Crystal record: Sn3Hg3Se2Te4 (Cm)

Sn3Hg3Se2Te4 was derived from Sn3Ge3Se2Te4 (Cm; itself made from GeTe by substitution) by replacing Ge by Hg.

How was it computed?
The geometry is from r2SCAN+rVV10 (VASP, 500 eV cutoff) under symmetry constraints.

Computing times, on virtual CPUs of a shared Intel Xeon server
Method | k-points | One run
r2SCAN+rVV10 (VASP) | 8×5×8 | 5.2 min on 16 CPUs
HSE06 (VASP) | 4×3×4 | 65 min on 16 CPUs
One run is the wall time to compute the 12-atom cell from scratch, at fixed geometry with those k-points, plus any analysis of its bands, orbitals and charges, which differs between methods.

The density of states is a broadened average over interpolated bands, and can be 20% or more from the value at the Fermi level itself.

Where are the atoms?
data_Sn3Hg3Se2Te4
_symmetry_space_group_name_H-M 'Cm'
_symmetry_Int_Tables_number 8
_cell_length_a 22.409
_cell_length_b 4.295
_cell_length_c 7.402
_cell_angle_alpha 90
_cell_angle_beta 109.18
_cell_angle_gamma 90
loop_
_atom_site_label
_atom_site_fract_x
_atom_site_fract_y
_atom_site_fract_z
Hg1 0.4962 0 0.484
Hg2 0.8341 0 0.5039
Hg3 0.168 0 0.4893
Se1 0.753 0 0.7507
Se2 0.4093 0 0.7399
Sn1 0.9937 0 0.9711
Sn2 0.668 0 0.9817
Sn3 0.3297 0 0.9662
Te1 0.0836 0 0.7193
Te2 0.5795 0 0.2157
Te3 0.9151 0 0.2394
Te4 0.2489 0 0.2497

What does the calculation predict?
Property | r2SCAN+rVV10
Formation energy (eV/atom) | −0.215
Volume per atom (Å³) | 28.04
Density of states within 0.4 eV of E_F (states/eV per atom) | 0.37

It has no band gap in r2SCAN+rVV10.